Relaxed structures: InSb

The outermost plane of Sb on both faces of a (110) film of InSb was replaced by N or P. The film has 10 atoms in its cell. They relaxed, at the in-plane lattice that an earlier step gave it.

A (110) film of InSb, about 12 Å thick, relaxed in PBE:
10
Lattice="6.6364 0 0 0 4.6926 0 0 0 22.3841" pbc="T T F"
Sb 3.412 2.346 6.229
In 2.02 0 7.053
In 4.799 2.346 8.76
Sb 6.472 0 8.869
In 1.537 0 11.192
Sb 3.217 2.346 11.192
Sb 6.472 0 13.515
In 4.799 2.346 13.624
In 2.02 0 15.331
Sb 3.412 2.346 16.155

A (110) film of InSb, about 12 Å thick, with N for the outermost Sb, relaxed in PBE:
10
Lattice="6.6364 0 0 0 4.6926 0 0 0 22.9247" pbc="T T F"
Sb 6.345 0 8.469
In 2.914 0 8.741
N 3.204 2.346 9.699
In 5.356 2.346 9.943
In 0.367 0 11.462
Sb 2.154 2.346 11.462
In 5.356 2.346 12.982
N 3.204 2.346 13.225
In 2.914 0 14.184
Sb 6.345 0 14.456

A (110) film of InSb, about 12 Å thick, with P for the outermost Sb, relaxed in PBE:
10
Lattice="6.6364 0 0 0 4.6926 0 0 0 22.9247" pbc="T T F"
P 3.32 2.346 6.889
In 2.185 0 7.458
In 4.776 2.346 9.025
Sb 6.459 0 9.091
In 1.485 0 11.462
Sb 3.193 2.346 11.462
Sb 6.459 0 13.834
In 4.776 2.346 13.899
In 2.185 0 15.467
P 3.32 2.346 16.036
